Crystal record: In2ClBr (R-3m)

This crystal was derived from Tl2ClBr (R-3m; itself made from KCl by substitution) by replacing Tl by In.

How was it computed?
VASP relaxed the cell in PBEsol, with PBE PAW potentials (Cl, Br, In_d), a 450 eV cutoff, Gaussian smearing of 0.02 eV. That geometry also served for the hybrid HSE06@PBE (GPAW). A copy was also relaxed with the machine-learned potential PET-OMat-S and MS2 (GPAW).

Computing times, on virtual CPUs of a shared server
Method | k-points | One run
PBEsol (VASP) | 8×8×8 | not given
MS2 (GPAW) | 8×8×8 | 3.7 min on 8 CPUs
HSE06@PBE (GPAW) | 4×4×4 | 3.8 min on 2 CPUs
PET-OMat-S | n/a | under 1 s on 1 CPU
One run is the wall time to compute the 4-atom cell from scratch, at fixed geometry with those k-points, plus any analysis of its bands, orbitals and charges, which differs between methods.

A machine-learned potential finds that this structure, once disturbed, distorts and gains at least 20 meV per atom. The formation energy's elemental references include the Br2 molecule.

What does the calculation predict?
Property | PBEsol | HSE06@PBE | PET-OMat-S | MS2
Band gap (eV) | 0.89 | 1.48 | n/a | 1.21
Formation energy (eV/atom) | −0.712 | n/a | −0.869 | n/a
Volume per atom (Å³) | 32.43 | n/a | 35.63 | 33.63
Bulk modulus (GPa) | 22 | n/a | 17 | n/a
Shear modulus (GPa) | 6 | n/a | 5 | n/a
Debye temperature from elasticity (K) | 119 | n/a | 117 | n/a

In PBEsol the gap is direct; the valence edge is mainly In s and Br p; the conduction edge is mainly In p.

What is known of its stability?
At 0 K, PBEsol finds no imaginary vibration at the zone centre, though PET-OMat-S finds it unstable, with imaginary vibration in a supercell of 32 atoms (down to 40i cm⁻¹).

Where are the atoms?
The crystal is trigonal (R-3m). Its primitive cell in extended XYZ format, in Å:
4
Lattice="-4.5286 0 0 2.2643 -3.9219 0 2.2643 1.3073 7.3044" pbc="T T T"
Cl 2.264 -1.307 3.652
Br 0 0 0
In 0 0 5.386
In 0 -2.615 1.919

In has 3 Br at 3.24 and 3 Cl at 3.14 Å.